KCo2Zn6In3 (P6/mmm)

The starting structure is that of KCo2In9 (P6/mmm), with the In on one of its sites replaced by Zn.

VASP relaxed the atoms and the lattice in PBE, with PBE PAW potentials (K_sv, Co, Zn, In_d), a 520 eV cutoff, Gaussian smearing of 0.1 eV and 4×4×7 k-points along the computed cell's own vectors. The spins are collinear and spin–orbit coupling is left out, so no moment has an orbital part. An atom's moment is the part within a sphere round it, so the atoms' moments needn't add up to the cell's. In a test, a search of spin orders like the one below ended with antiparallel spins for three in four known antiferromagnets, and with parallel ones for seven in eight ferromagnets.

Computing times, on virtual CPUs of a shared server
Method | k-points | Work | Runs | Total CPU time
PBE (VASP) | 4×4×7 | 1 cell of 12 atoms, relaxed | 7 | 5.2 h
A total includes any relaxation, mostly from another method's geometry, and further runs for band edges, spin states, other properties or references, whose cells and meshes can differ.

A machine-learned potential finds that the relaxed structure, once disturbed, distorts and gains about 13 meV per atom or more. The PBE formation energy is against the pure elements, each relaxed by the same method, and has no fitted corrections. In a test on known compounds, such values lay typically 0.05 eV per atom from measured enthalpies, and over 0.18 in one case of ten.

The crystal is hexagonal, P6/mmm (No. 191), with a = 8.658 Å, c = 3.972 Å. These and the sites are of the conventional cell, and the computed one has 12 atoms.

Element | Site | Position | Spin moment in PBE (μB)
K | 1a | 0, 0, 0 | 0.00
Co | 2c | 1/3, 2/3, 0 | 0.44
Zn | 6m | 0.2235, 0.4470, 1/2 | 0.01
In | 3f | 0, 1/2, 0 | 0.00

Net spin moment of the 12-atom cell: PBE gives 1.20 μB
Formation energy: PBE gives 0.081 eV/atom
Volume: PBE gives 21.49 Å³ per atom

In PBE the state given has parallel spins, and no gap or one of under 0.1 eV. Its spins started with sizes of 2.5 μB on Co. The crystal was first relaxed from a start with parallel spins, and two other patterns of signs were then tried at that geometry. The first state is the one given. The nearest other had no atom with a moment of 0.1 μB or more, with a net moment of 0.00 μB for this cell, and lay 20 meV per atom of Co above it. An order that wasn't tried may lie lower. The relaxation kept the symmetry of the atoms and their starting spins. Any distortions of under 0.02 Å were then averaged out.

As the formation energy is positive, the crystal is unstable against its elements in this method.